Ti3WCN (Imm2)

The starting structure is that of Ti2N (I4_1/amd), with 1/4 of the Ti replaced by W and 1/2 of the N replaced by C in one ordered arrangement.

How was it computed?
The geometry is from PBE (420 eV cutoff) under symmetry constraints. Values from the machine-learned potential PET-OMat-S follow a separate relaxation.

Computing times, on virtual CPUs of a shared Intel Xeon (Granite Rapids) server
Method | k-points | One run
PBE | 12×12×12 | 2.9 min on 2 CPUs
r2SCAN+SOC | 12×12×12 | 15 min on 2 CPUs
PET-OMat-S | n/a | under 1 s on 1 CPU
One run is the wall time to compute the 6-atom cell from scratch, at fixed geometry with those k-points, plus any analysis of its bands, orbitals and charges, which differs between methods.

The density of states is a broadened average over interpolated bands, and can be 20% or more from the value at the Fermi level itself. The formation energy's elemental references include diamond-cubic C.

Where are the atoms?
The crystal is orthorhombic (Imm2). Its primitive cell in extended XYZ format, in Å:
6
Lattice="-2.1421 2.0721 4.3537 2.1421 -2.0721 4.3537 2.1421 2.0721 -4.3537" pbc="T T T"
C 0 0 0.016
N 2.142 0 2.153
Ti 0 0 2.099
Ti 2.142 0 0.138
Ti 0 0 6.636
W 2.142 0 4.196

What is known of its stability?
At 0 K, PET-OMat-S finds no imaginary vibration in a supercell of 48 atoms.

What does the calculation predict?
Property | PBE | PET-OMat-S
Formation energy (eV/atom) | −0.825 | −0.827
Volume per atom (Å³) | 12.88 | 12.83
Bulk modulus (GPa) | n/a | 186
Density of states at E_F (states/eV per atom) | 0.43 | n/a

It has no band gap in PBE, and the states at the Fermi level are mainly Ti d.